Relaxed structures: CsO2

Hydrostatic pressure was applied to CsO2. The atoms and the lattice relaxed at each pressure.

CsO2 (I4/mmm), relaxed in LDA (GPAW):
{"group": "I4/mmm", "cell": {"a": 4.205, "c": 6.98}, "sites": [["Cs", "2a", 0, 0, 0], ["O", "4e", 0, 0, 0.4058]]}

CsO2 (I4/mmm), at 2 GPa, relaxed in r2SCAN (VASP) (doubtful: two programs disagree under PBEsol):
{"group": "I4/mmm", "cell": {"a": 4.259, "c": 7.103}, "sites": [["Cs", "2a", 0, 0, 0], ["O", "4e", 0, 0, 0.4058]]}

CsO2 (I4/mmm), at 2 GPa, relaxed in LDA (GPAW):
{"group": "I4/mmm", "cell": {"a": 4.12, "c": 6.875}, "sites": [["Cs", "2a", 0, 0, 0], ["O", "4e", 0, 0, 0.4045]]}

CsO2 (I4/mmm), at 4 GPa, relaxed in r2SCAN (VASP) (doubtful: two programs disagree under PBEsol):
{"group": "I4/mmm", "cell": {"a": 4.178, "c": 6.997}, "sites": [["Cs", "2a", 0, 0, 0], ["O", "4e", 0, 0, 0.4045]]}

CsO2 (I4/mmm), at 4 GPa, relaxed in PBEsol (VASP) (doubtful: two programs disagree under PBEsol):
{"group": "I4/mmm", "cell": {"a": 4.13, "c": 6.903}, "sites": [["Cs", "2a", 0, 0, 0], ["O", "4e", 0, 0, 0.4034]]}

CsO2 (I4/mmm), at 4 GPa, relaxed in LDA (GPAW):
{"group": "I4/mmm", "cell": {"a": 4.056, "c": 6.794}, "sites": [["Cs", "2a", 0, 0, 0], ["O", "4e", 0, 0, 0.4035]]}

CsO2 (I4/mmm), at 6 GPa, relaxed in r2SCAN (VASP) (doubtful: two programs disagree under PBEsol):
{"group": "I4/mmm", "cell": {"a": 4.114, "c": 6.913}, "sites": [["Cs", "2a", 0, 0, 0], ["O", "4e", 0, 0, 0.4035]]}

CsO2 (I4/mmm), at 6 GPa, relaxed in PBEsol (VASP) (doubtful: two programs disagree under PBEsol):
{"group": "I4/mmm", "cell": {"a": 4.067, "c": 6.825}, "sites": [["Cs", "2a", 0, 0, 0], ["O", "4e", 0, 0, 0.4024]]}

CsO2 (I4/mmm), at 6 GPa, relaxed in LDA (GPAW):
{"group": "I4/mmm", "cell": {"a": 4.003, "c": 6.728}, "sites": [["Cs", "2a", 0, 0, 0], ["O", "4e", 0, 0, 0.4027]]}
